Crystal record: LiCuBi2S6 (R3)

The starting structure is that of LiAsO3 (R-3), with As replaced by Bi and half of the Li replaced by Cu and O replaced by S in one ordered arrangement.

We optimised the atoms and lattice with plane-wave PBEsol in VASP, keeping the symmetry. For comparison we relaxed it with the machine-learned potential MACE-MPA-0.

Computing times, on virtual CPUs of a shared server
Method | k-points | One run
PBEsol (VASP) | 6×6×6 | not given
r2SCAN (GPAW) | 6×6×6 | 6.3 min on 8 CPUs
MACE-MPA-0 | n/a | under 1 s on 1 CPU
One run is the wall time to compute the 10-atom cell from scratch, at fixed geometry with those k-points, plus any analysis of its bands, orbitals and charges, which differs between methods.

The density of states is a broadened average over interpolated bands, and can be 20% or more from the value at the Fermi level itself. The formation energy's elemental references include the S8 molecule.

Property | PBEsol | MACE-MPA-0
Formation energy (eV/atom) | −0.192 | −0.188
Volume per atom (Å³) | 21.01 | 21.72
Bulk modulus (GPa) | n/a | 57
Density of states at E_F (states/eV per atom) | 0.69 | n/a
Highest phonon at Γ (cm⁻¹) | n/a | 328

It has no band gap in PBEsol, and the states at the Fermi level are mainly S p.

At 0 K, local-orbital PBE in the program SIESTA finds almost no stiffness against one strain.

data_LiCuBi2S6
_symmetry_space_group_name_H-M 'R3'
_symmetry_Int_Tables_number 146
_cell_length_a 6.52
_cell_length_b 6.52
_cell_length_c 17.121
_cell_angle_alpha 90
_cell_angle_beta 90
_cell_angle_gamma 120
loop_
_atom_site_label
_atom_site_fract_x
_atom_site_fract_y
_atom_site_fract_z
Li1 0 0 0.8523
S1 0.3417 0.2982 0.0916
S2 0.2892 0.0013 0.2384
Cu1 0 0 0.1545
Bi1 0 0 0.6456
Bi2 0 0 0.3577